Monoclinic HfPt2Se6 from first principles

The starting structure is that of PtSe2 (P-3m1), with 1/3 of the Pt replaced by Hf in one ordered arrangement.

Method
The geometry is from PBE+D3(BJ) (our DFT code, 420 eV cutoff) under symmetry constraints. Single-point runs followed with the hybrid HSE06@PBE (GPAW). Values from the machine-learned potential MACE-MPA-0+D3(BJ) follow a separate relaxation.

Computing times, on virtual CPUs of a shared Intel Xeon (Granite Rapids) server
Method | k-points | One run
PBE+D3(BJ) (our DFT code) | 7×5×7 | not given
GLLB-SC (GPAW) | 7×5×7 | 7.2 min on 2 CPUs
HSE06@PBE (GPAW) | 4×3×4 | 7.1 min on 6 CPUs
MACE-MPA-0+D3(BJ) | n/a | under 1 s on 1 CPU
One run is the wall time to compute the 9-atom cell from scratch, at fixed geometry with those k-points, plus any analysis of its bands, orbitals and charges, which differs between methods.

The HSE06@PBE k-mesh misses a band edge, which was reached by a step of 0.08 eV along the PBE+D3(BJ) bands. Spin-orbit coupling is left out of the properties listed below, though the crystal holds Pt.

Structure
data_HfPt2Se6
_symmetry_space_group_name_H-M 'C2/m'
_symmetry_Int_Tables_number 12
_cell_length_a 18.531
_cell_length_b 3.734
_cell_length_c 5.707
_cell_angle_alpha 90
_cell_angle_beta 91.66
_cell_angle_gamma 90
loop_
_atom_site_label
_atom_site_fract_x
_atom_site_fract_y
_atom_site_fract_z
Se1 0.7243 0 0.2336
Se2 0.3826 0 0.2604
Se3 0.0568 0 0.2829
Hf1 0 0.5 0
Pt1 0.1646 0 0.0049

Properties
Property | Method and value
Band gap (eV) | PBE+D3(BJ) gives 0.18, HSE06@PBE gives 0.55
Formation energy (eV/atom) | PBE+D3(BJ) gives −0.640, MACE-MPA-0+D3(BJ) gives −0.673
Volume per atom (Å³) | PBE+D3(BJ) gives 21.93, MACE-MPA-0+D3(BJ) gives 22.39
Bulk modulus (GPa) | PBE+D3(BJ) gives 41, MACE-MPA-0+D3(BJ) gives 44
Shear modulus (GPa) | PBE+D3(BJ) gives 25, MACE-MPA-0+D3(BJ) gives 18

Stability
At 0 K, PBE+D3(BJ) finds it unstable, with imaginary vibration at the zone centre (down to 48i cm⁻¹).